Relaxed structures: NbRhAu

Films of NbRhAu were cut with (100) or (110) faces. Each has the bulk's composition, and bare surfaces. The in-plane lattice was held at the bulk's, and all atoms relaxed.

NbRhAu (I4mm), relaxed in r2SCAN+D3(BJ):
{"group": "I4mm", "cell": {"a": 3.357, "c": 8.596}, "sites": [["Au", "2a", 0, 0, 0.6786], ["Nb", "2a", 0, 0, 0.0007], ["Rh", "2a", 0, 0, 0.3569]]}

The (100) surface of NbRhAu (I4mm), 8.4 Å film, relaxed in r2SCAN:
15
Lattice="8.6423 0 0 0 3.3728 0 0 0 19.7062" pbc="T T F"
Au 1.489 1.686 6.315
Rh 7.396 1.686 6.743
Nb 4.297 1.686 6.923
Rh 2.942 0 8.044
Nb 0.059 0 8.077
Au 5.937 0 8.294
Au 1.605 1.686 9.853
Nb 4.323 1.686 9.853
Rh 7.572 1.686 9.853
Au 5.937 0 11.412
Nb 0.059 0 11.629
Rh 2.942 0 11.662
Nb 4.297 1.686 12.783
Rh 7.396 1.686 12.963
Au 1.489 1.686 13.391

The (100) surface of NbRhAu (I4mm), 8.4 Å film, relaxed in PBEsol:
15
Lattice="8.5672 0 0 0 3.3529 0 0 0 19.7062" pbc="T T F"
Au 1.471 1.676 6.369
Rh 7.28 1.676 6.762
Nb 4.297 1.676 6.866
Rh 2.954 0 8.031
Nb 0.063 0 8.096
Au 5.868 0 8.31
Au 1.598 1.676 9.853
Nb 4.283 1.676 9.853
Rh 7.491 1.676 9.853
Au 5.868 0 11.396
Nb 0.063 0 11.61
Rh 2.954 0 11.675
Nb 4.297 1.676 12.84
Rh 7.28 1.676 12.944
Au 1.471 1.676 13.337

The (100) surface of NbRhAu (I4mm), 8.4 Å film, relaxed in r2SCAN+D3(BJ):
15
Lattice="8.5962 0 0 0 3.3573 0 0 0 19.7062" pbc="T T F"
Au 1.479 1.679 6.313
Rh 7.333 1.679 6.736
Nb 4.288 1.679 6.879
Rh 2.945 0 8.033
Nb 0.06 0 8.078
Au 5.897 0 8.298
Au 1.601 1.679 9.853
Nb 4.3 1.679 9.853
Rh 7.524 1.679 9.853
Au 5.897 0 11.408
Nb 0.06 0 11.628
Rh 2.945 0 11.673
Nb 4.288 1.679 12.827
Rh 7.333 1.679 12.97
Au 1.479 1.679 13.394

The (110) surface of NbRhAu (I4mm), 11.9 Å film, relaxed in r2SCAN:
15
Lattice="4.7698 0 0 -2.3849 4.3212 0 0 0 22.484" pbc="T T F"
Au 0 1.524 6.324
Nb 0 4.312 6.552
Rh 2.385 3.089 6.663
Nb 0 0.016 8.812
Rh 0 3.09 8.763
Au 2.385 1.526 8.927
Au 0 1.57 11.242
Rh 2.385 3.132 11.242
Nb 0 4.318 11.242
Au 2.385 1.526 13.557
Nb 0 0.016 13.672
Rh 0 3.09 13.721
Rh 2.385 3.089 15.821
Nb 0 4.312 15.932
Au 0 1.524 16.16

The (110) surface of NbRhAu (I4mm), 11.9 Å film, relaxed in PBEsol:
15
Lattice="4.7417 0 0 -2.3709 4.2836 0 0 0 22.484" pbc="T T F"
Au 0 1.51 6.375
Nb 2.371 0.004 6.576
Rh 2.371 3.05 6.683
Nb 0 0.025 8.831
Rh 0 3.054 8.782
Au 2.371 1.515 8.94
Nb 2.371 0.002 11.242
Au 0 1.556 11.242
Rh 2.371 3.095 11.242
Au 2.371 1.515 13.544
Nb 0 0.025 13.653
Rh 0 3.054 13.702
Rh 2.371 3.05 15.801
Nb 2.371 0.004 15.908
Au 0 1.51 16.109

The (110) surface of NbRhAu (I4mm), 11.9 Å film, relaxed in r2SCAN+D3(BJ):
15
Lattice="4.7479 0 0 -2.374 4.2981 0 0 0 22.484" pbc="T T F"
Au 0 1.517 6.334
Nb 0 4.295 6.56
Rh 2.374 3.067 6.673
Nb 0 0.021 8.823
Rh 0 3.067 8.776
Au 2.374 1.519 8.935
Nb 2.374 0 11.242
Au 0 1.561 11.242
Rh 2.374 3.11 11.242
Au 2.374 1.519 13.549
Nb 0 0.021 13.661
Rh 0 3.067 13.708
Rh 2.374 3.067 15.811
Nb 0 4.295 15.924
Au 0 1.517 16.15
